Trigonal AuPd2Sn2Sb from first principles

This crystal was modelled from AuIn2Sn2Sb (R-3m; itself made from AuIn2 by substitution) by replacing In by Pd.

Method
r2SCAN: meta-GGA DFT (our DFT code), gave the structure
PBEsol: plane-wave DFT (our DFT code), relaxed for itself

Computing times, on virtual CPUs of a shared AMD EPYC server
Method | k-points | One run
r2SCAN (our DFT code) | 9×9×9 | 81 s on 1 CPU
PBEsol (our DFT code) | 9×9×9 | 51 s on 1 CPU
rMS-RPBEl (VASP) | 9×9×9 | not given
r2SCAN+SOC (our DFT code) | 9×9×9 | 1.7 min on 2 CPUs
HSE06 (our DFT code) | 7×7×7 | 66 s on 6 CPUs
HSEsol (our DFT code) | 7×7×7 | 62 s on 6 CPUs
One run is the wall time to compute the 6-atom cell from scratch, at fixed geometry with those k-points, plus any analysis of its bands, orbitals and charges, which differs between methods.

An atom moved by 2.1 Å as the cell relaxed, so its bonds may not be those that it was built with. The cell's proportions changed by 43% as it relaxed. A machine-learned potential finds that this structure, once disturbed, distorts and gains at least 6 meV per atom. The plasma energy is the unscreened one, from the bands' slopes on the Fermi surface, which was sampled on a fine grid of its own, and not on the k-mesh. It is not the plasmon's energy, which is shifted by transitions between bands. Among metals that have been measured, Drude fits to optical data mostly come within 10% of such values for simple and noble metals. They are up to about 40% lower for transition metals and their compounds, and lower still for strongly correlated ones. The mean over directions is a root mean square. Spin-orbit coupling can matter with Au: in tests on metals with 5d elements, it lowered the plasma energy by 5% typically and 17% at most. The product ρλ of resistivity and mean free path follows from the Fermi surface alone, which was sampled on a fine grid of its own, and not on the k-mesh. It assumes one mean free path λ for all electrons, and gives neither ρ nor λ by itself. The smaller it is, the less resistivity a thin film's or wire's surfaces add. As a guide to real films it is rough: among metals that have been measured, fits to resistivity against thickness match it for some, and are larger for most, at times tenfold. The mean over directions is a harmonic one. Spin-orbit coupling can matter with Au: in tests on W and Pt, it raised ρλ by 10 to 25%.

Structure
data_AuPd2Sn2Sb
_symmetry_space_group_name_H-M 'R-3m'
_symmetry_Int_Tables_number 166
_cell_length_a 4.577
_cell_length_b 4.577
_cell_length_c 21.643
_cell_angle_alpha 90
_cell_angle_beta 90
_cell_angle_gamma 120
loop_
_atom_site_label
_atom_site_fract_x
_atom_site_fract_y
_atom_site_fract_z
Pd1 0 0 0.3736
Sn1 0 0 0.2469
Sb1 0 0 0.5
Au1 0 0 0

Stability
At 0 K, PBEsol finds no imaginary vibration at the zone centre, though the machine-learned potential PET-OMAD-S finds it unstable, with imaginary vibration at the zone centre (down to 43i cm⁻¹).

Properties
Property | Method and value
Formation energy (eV/atom) | r2SCAN gives −0.200, PBEsol gives −0.248
Volume per atom (Å³) | r2SCAN gives 21.82, PBEsol gives 21.32
Drude plasma energy (mean over directions), in eV | r2SCAN gives 5.38, PBEsol gives 5.40
Resistivity times mean free path, ρλ (mean over directions), in 10⁻¹⁶ Ω m² | r2SCAN gives 14.4, PBEsol gives 13.8

It has no band gap in r2SCAN. It has none in HSE06 or HSEsol either.